Relaxed structures: Cu2GeSe3

In Cu2GeSe3, every Cu atom was replaced by Li or Au. Each began in the structure of Cu2GeSe3, and the atoms and the lattice relaxed within its symmetry.

Cu2GeSe3 (Imm2), relaxed in AM05 (SIESTA):
{"group": "Imm2", "cell": {"a": 4.055, "b": 11.816, "c": 5.543}, "sites": [["Cu", "4d", 0, 0.3326, 0.9978], ["Ge", "2a", 0, 0, 0.0274], ["Se", "2b", 0, 0.5, 0.2515], ["Se", "4d", 0, 0.1716, 0.2666]]}

Li2GeSe3 (Imm2), relaxed in PBEsol (VASP):
{"group": "Imm2", "cell": {"a": 3.899, "b": 12.016, "c": 5.935}, "sites": [["Ge", "2a", 0, 0, 0.0396], ["Li", "4d", 0, 0.3346, 0.0003], ["Se", "2b", 0, 0.5, 0.2802], ["Se", "4d", 0, 0.1636, 0.2436]]}

Li2GeSe3 (Imm2), relaxed in AM05 (SIESTA):
{"group": "Imm2", "cell": {"a": 3.968, "b": 12.186, "c": 5.992}, "sites": [["Ge", "2a", 0, 0, 0.0397], ["Li", "4d", 0, 0.3342, 0.9994], ["Se", "2b", 0, 0.5, 0.2807], ["Se", "4d", 0, 0.1634, 0.2443]]}

Au2GeSe3 (Imm2), unstable to distortion according to a learned potential, relaxed in PBEsol (VASP):
{"group": "Imm2", "cell": {"a": 4.25, "b": 12.118, "c": 5.773}, "sites": [["Au", "4d", 0, 0.3426, 0.9879], ["Ge", "2a", 0, 0, 0.0302], ["Se", "2b", 0, 0.5, 0.2903], ["Se", "4d", 0, 0.1674, 0.2556]]}

Au2GeSe3 (Imm2), unstable to distortion according to a learned potential, relaxed in AM05 (SIESTA):
{"group": "Imm2", "cell": {"a": 4.324, "b": 11.758, "c": 6.025}, "sites": [["Au", "4d", 0, 0.366, 0.9686], ["Ge", "2a", 0, 0, 0.0422], ["Se", "2b", 0, 0.5, 0.3172], ["Se", "4d", 0, 0.1749, 0.2555]]}
